Relaxed structures: GaP

Films of GaP with (110) faces were cut to different thicknesses. Each has the bulk's composition, and bare surfaces. The in-plane lattice was held at the bulk's, and all atoms relaxed.

The (110) surface of GaP (F-43m), 5.8 Å film, relaxed in PBEsol (VASP):
6
Lattice="5.4352 0 0 0 3.8433 0 0 0 16.8433" pbc="T T F"
P 4.09 0 6.287
Ga 2.917 1.922 6.846
Ga 5.2 0 8.422
P 1.167 1.922 8.422
Ga 2.917 1.922 9.998
P 4.09 0 10.556

The (110) surface of GaP (F-43m), 5.8 Å film, relaxed in PBEsol+D3(BJ) (GPAW):
6
Lattice="5.4405 0 0 0 3.847 0 0 0 16.8433" pbc="T T F"
P 4.109 0 6.263
Ga 2.916 1.924 6.833
Ga 5.189 0 8.422
P 1.163 1.924 8.422
Ga 2.916 1.924 10.011
P 4.109 0 10.58

The (110) surface of GaP (F-43m), 9.6 Å film, relaxed in PBEsol (VASP):
10
Lattice="5.4352 0 0 0 3.8433 0 0 0 20.6867" pbc="T T F"
P 4.132 0 6.295
Ga 3.002 1.922 6.922
Ga 5.307 0 8.355
P 1.236 1.922 8.424
P 3.998 0 10.343
Ga 2.619 1.922 10.343
Ga 5.307 0 12.331
P 1.236 1.922 12.263
Ga 3.002 1.922 13.765
P 4.132 0 14.392

The (110) surface of GaP (F-43m), 9.6 Å film, relaxed in PBEsol+D3(BJ) (GPAW):
10
Lattice="5.4405 0 0 0 3.847 0 0 0 20.6867" pbc="T T F"
P 4.151 0 6.261
Ga 3.006 1.924 6.906
Ga 5.303 0 8.346
P 1.234 1.924 8.42
P 3.999 0 10.343
Ga 2.616 1.924 10.343
Ga 5.303 0 12.341
P 1.234 1.924 12.266
Ga 3.006 1.924 13.78
P 4.151 0 14.426

The (110) surface of GaP (F-43m), 13.5 Å film, relaxed in PBEsol (VASP):
14
Lattice="5.4352 0 0 0 3.8433 0 0 0 24.53" pbc="T T F"
P 4.156 0 6.291
Ga 3.028 1.922 6.925
Ga 5.342 0 8.343
P 1.268 1.922 8.434
P 4.018 0 10.323
Ga 2.65 1.922 10.361
Ga 5.353 0 12.265
P 1.279 1.922 12.265
P 4.018 0 14.207
Ga 2.65 1.922 14.169
P 1.268 1.922 16.096
Ga 5.342 0 16.187
Ga 3.028 1.922 17.605
P 4.156 0 18.24

The (110) surface of GaP (F-43m), 13.5 Å film, relaxed in PBEsol+D3(BJ) (GPAW):
14
Lattice="5.4405 0 0 0 3.847 0 0 0 24.53" pbc="T T F"
P 4.176 0 6.253
Ga 3.034 1.924 6.908
Ga 5.339 0 8.33
P 1.268 1.924 8.43
P 4.02 0 10.318
Ga 2.649 1.924 10.359
Ga 5.356 0 12.265
P 1.277 1.924 12.265
P 4.02 0 14.212
Ga 2.649 1.924 14.171
P 1.268 1.924 16.1
Ga 5.339 0 16.2
Ga 3.034 1.924 17.622
P 4.176 0 18.277

The (110) surface of GaP (F-43m), 17.3 Å film, relaxed in PBEsol (VASP):
18
Lattice="5.4352 0 0 0 3.8433 0 0 0 28.3733" pbc="T T F"
P 4.171 0 6.289
Ga 3.044 1.922 6.924
Ga 5.358 0 8.34
P 1.284 1.922 8.434
P 4.033 0 10.319
Ga 2.665 1.922 10.364
Ga 5.375 0 12.254
P 1.299 1.922 12.273
P 4.024 0 14.187
Ga 2.666 1.922 14.187
Ga 5.375 0 16.12
P 1.299 1.922 16.101
Ga 2.665 1.922 18.01
P 4.033 0 18.055
P 1.284 1.922 19.939
Ga 5.358 0 20.033
Ga 3.044 1.922 21.449
P 4.171 0 22.085

The (110) surface of GaP (F-43m), 17.3 Å film, relaxed in PBEsol+D3(BJ) (GPAW):
18
Lattice="5.4405 0 0 0 3.847 0 0 0 28.3733" pbc="T T F"
P 4.19 0 6.25
Ga 3.05 1.924 6.907
Ga 5.356 0 8.324
P 1.284 1.924 8.431
P 4.036 0 10.311
Ga 2.665 1.924 10.362
Ga 5.377 0 12.25
P 1.298 1.924 12.273
P 4.027 0 14.187
Ga 2.667 1.924 14.187
Ga 5.377 0 16.123
P 1.298 1.924 16.101
Ga 2.665 1.924 18.011
P 4.036 0 18.062
P 1.284 1.924 19.943
Ga 5.356 0 20.049
Ga 3.05 1.924 21.466
P 4.19 0 22.124
